Relaxed structures: LiTi2O4

One point defect at a time was put into LiTi2O4: Li vacancy; O interstitial. The perfect cell has 28 atoms. Its lattice was held, and the atoms relaxed.

A neutral O interstitial in LiTi2O4 (I41/amd), 28-atom cell, relaxed in PBEsol (Quantum ESPRESSO):
29
Lattice="0 -4.1776 -4.1776 0 -4.1776 4.1776 -8.3551 0 0" pbc="T T T"
O -7.366 -5.192 -3.006
Ti -3.107 -3.266 -3
O -1.014 -3.094 -2.758
O -5.408 -5.296 -1.208
O -7.314 -7.13 -1.136
O -3.105 -2.982 -1.055
O -1.165 -1.231 -1.109
Ti -7.36 -5.111 -0.995
O -0.987 -5.127 -0.862
O -7.538 -3.184 -0.879
Ti -1.2 -3.142 -0.868
O -2.345 -7.576 -0.446
Li -0.236 -8.26 -0.045
Li -4.181 -4.072 0.228
O -5.069 -7.339 0.773
O -5.662 -2.865 0.923
Ti -5.398 -0.973 0.934
O -3.428 -0.997 0.931
O -7.421 -5.05 0.984
O -2.971 -5.51 1.119
Ti -1 -5.392 1.093
O -1.083 -3.339 1.06
Ti -7.52 -3.004 1.086
Li -6.3 -6.28 2.068
O -3.814 -3.472 2.082
Li -2.297 -2.21 2.178
Ti -3.141 -4.986 3.039
Ti -5.349 -3.102 2.972
O -5.235 -5.103 3.206
